Relaxed structures: NbAl3

In NbAl3, one Nb atom in 9 was replaced by V, Zr or Ta. All runs used one cell of 36 atoms, in which the atoms and the lattice relaxed.

V substituting for Nb in NbAl3 (I4/mmm), 1 in 9, relaxed in PBEsol (VASP):
{"group": "I4/mmm", "cell": {"a": 11.446, "c": 8.534}, "sites": [["Al", "2b", 0, 0, 0.5], ["Al", "4d", 0, 0.5, 0.25], ["Al", "8h", 0.1641, 0.1641, 0], ["Al", "8j", 0, 0.333, 0.5], ["Al", "16k", 0.1668, 0.3332, 0.25], ["Al", "16n", 0, 0.1657, 0.2482], ["Nb", "8h", 0.1668, 0.1668, 0.5], ["Nb", "8i", 0, 0.3334, 0], ["V", "2a", 0, 0, 0]]}

Zr substituting for Nb in NbAl3 (I4/mmm), 1 in 9, relaxed in PBEsol (VASP):
{"group": "I4/mmm", "cell": {"a": 11.505, "c": 8.609}, "sites": [["Al", "2b", 0, 0, 0.5], ["Al", "4d", 0, 0.5, 0.25], ["Al", "8h", 0.1683, 0.1683, 0], ["Al", "8j", 0, 0.3331, 0.5], ["Al", "16k", 0.1666, 0.3334, 0.25], ["Al", "16n", 0, 0.1676, 0.2514], ["Nb", "8h", 0.1667, 0.1667, 0.5], ["Nb", "8i", 0, 0.3339, 0], ["Zr", "2a", 0, 0, 0]]}

Ta substituting for Nb in NbAl3 (I4/mmm), 1 in 9, relaxed in PBEsol (VASP):
{"group": "I4/mmm", "cell": {"a": 11.475, "c": 8.556}, "sites": [["Al", "2b", 0, 0, 0.5], ["Al", "4d", 0, 0.5, 0.25], ["Al", "8h", 0.1669, 0.1669, 0], ["Al", "8j", 0, 0.3333, 0.5], ["Al", "16k", 0.1666, 0.3334, 0.25], ["Al", "16n", 0, 0.1665, 0.2497], ["Nb", "8h", 0.1666, 0.1666, 0.5], ["Nb", "8i", 0, 0.3335, 0], ["Ta", "2a", 0, 0, 0]]}
